Relaxed structures: Ca2RuIr3Si4

One point defect at a time was put into Ca2RuIr3Si4: Ru vacancy; Ru interstitial. The perfect cell has 40 atoms. Its lattice was held, and the atoms relaxed.

A neutral Ru vacancy in Ca2RuIr3Si4 (P-4m2), 40-atom cell, relaxed in r2SCAN:
{"group": "I-4m2", "cell": {"a": 8.31, "c": 19.413}, "sites": [["Ca", "8i", 0, 0.2494, 0.6233], ["Ca", "8i", 0, 0.2523, 0.1217], ["Ir", "8g", 0.248, 0.248, 0.5], ["Ir", "8i", 0, 0.2451, 0.3107], ["Ir", "8i", 0, 0.2521, 0.8184], ["Ru", "2b", 0, 0, 0.5], ["Ru", "4f", 0, 0.5, 0.002], ["Si", "2c", 0, 0.5, 0.25], ["Si", "2d", 0, 0.5, 0.75], ["Si", "4e", 0, 0, 0.2441], ["Si", "8h", 0.2447, 0.2553, 0.75], ["Si", "8i", 0, 0.2473, 0.945], ["Si", "8i", 0, 0.2487, 0.437]]}

A neutral Ru vacancy in Ca2RuIr3Si4 (P-4m2), 40-atom cell, relaxed in PBEsol:
{"group": "I-4m2", "cell": {"a": 8.267, "c": 19.382}, "sites": [["Ca", "8i", 0, 0.2492, 0.6231], ["Ca", "8i", 0, 0.2535, 0.1219], ["Ir", "8g", 0.2474, 0.2474, 0.5], ["Ir", "8i", 0, 0.2446, 0.3107], ["Ir", "8i", 0, 0.2526, 0.8189], ["Ru", "2b", 0, 0, 0.5], ["Ru", "4f", 0, 0.5, 0.0016], ["Si", "2c", 0, 0.5, 0.25], ["Si", "2d", 0, 0.5, 0.75], ["Si", "4e", 0, 0, 0.2434], ["Si", "8h", 0.2445, 0.2555, 0.75], ["Si", "8i", 0, 0.2449, 0.9451], ["Si", "8i", 0, 0.2491, 0.4364]]}

A neutral Ru interstitial in Ca2RuIr3Si4 (P-4m2), 40-atom cell, relaxed in r2SCAN:
41
Lattice="0 8.3096 0 -8.3096 0 0 4.1548 4.1548 9.7066" pbc="T T T"
Ru -8.211 0.05 0.091
Ir -1.978 2.128 0.07
Si -2.014 4.242 1.135
Si -6.08 8.313 1.133
Si -6.164 4.181 1.183
Si -2.078 8.285 1.214
Ca -4.2 2.048 2.298
Ca 0.007 2.038 2.334
Ca 0.019 6.131 2.288
Ca -4.066 6.288 2.389
Ir -2.156 4.061 3.54
Ir -6.3 8.211 3.543
Ir -6.232 4.133 3.621
Ir -2.044 8.284 3.665
Si -0.08 4.02 4.655
Si -4.224 8.374 4.747
Si -6.293 10.294 4.669
Si -2.547 2.048 4.774
Si -1.964 6.113 4.776
Si 0.019 7.749 4.793
Si -4.153 4.213 4.871
Si -6.121 6.204 4.866
Ir -0.416 9.887 5.389
Ir -4.006 6.346 6.038
Ir 0.12 5.865 6.135
Ir -4.43 10.436 6.126
Ru 1.034 3.092 6.611
Ca -2.012 8.313 7.247
Ca -2.071 4.075 7.268
Ca 2.035 8.283 7.263
Ca 2.584 4.555 7.565
Si 0.113 6.269 8.526
Si -4.077 10.45 8.533
Si 0.062 10.38 8.506
Si -4 6.333 8.577
Ru 0.093 4.174 9.592
Ir 2.147 10.43 9.631
Ir -1.965 6.267 9.699
Ru 0.07 8.342 9.681
Ru -4.065 8.367 9.689
Ir -1.995 10.404 9.666

A neutral Ru interstitial in Ca2RuIr3Si4 (P-4m2), 40-atom cell, relaxed in PBEsol:
41
Lattice="0 8.2671 0 -8.2671 0 0 4.1336 4.1336 9.6912" pbc="T T T"
Ir -6.082 2.102 0.004
Ru -8.179 4.196 0.003
Ru -8.165 0.048 0.098
Ir -1.97 2.122 0.075
Si -2.022 4.242 1.13
Si -6.023 8.257 1.121
Si -6.122 4.166 1.203
Si -2.075 8.237 1.21
Ca -4.175 2.036 2.3
Ca -0.002 2.016 2.328
Ca 0.014 6.108 2.287
Ca -4.035 6.262 2.376
Ir -2.167 4.057 3.521
Ir -6.249 8.139 3.515
Ir -6.235 4.08 3.629
Ir -1.995 8.279 3.661
Si -0.122 3.956 4.666
Si -4.181 8.329 4.738
Si 1.959 10.193 4.671
Si -2.516 2.061 4.783
Si -1.951 6.107 4.766
Si 0.046 7.741 4.8
Si -4.156 4.194 4.86
Si -6.084 6.151 4.856
Ir -0.423 9.839 5.533
Ir -3.984 6.309 6.032
Ir 0.125 5.826 6.114
Ir -4.428 10.386 6.105
Ru 1.101 3.147 6.586
Ca -2.071 4.072 7.261
Ca -2.035 8.245 7.252
Ca 2.051 8.229 7.258
Ca 2.601 4.549 7.583
Si 0.038 10.302 8.389
Si 0.111 6.237 8.496
Si -4.059 10.393 8.504
Si -3.974 6.31 8.57
Ru 0.098 4.135 9.53
Ru 0.062 8.303 9.646
Ir -1.98 10.341 9.633
Ir 2.117 10.382 9.577
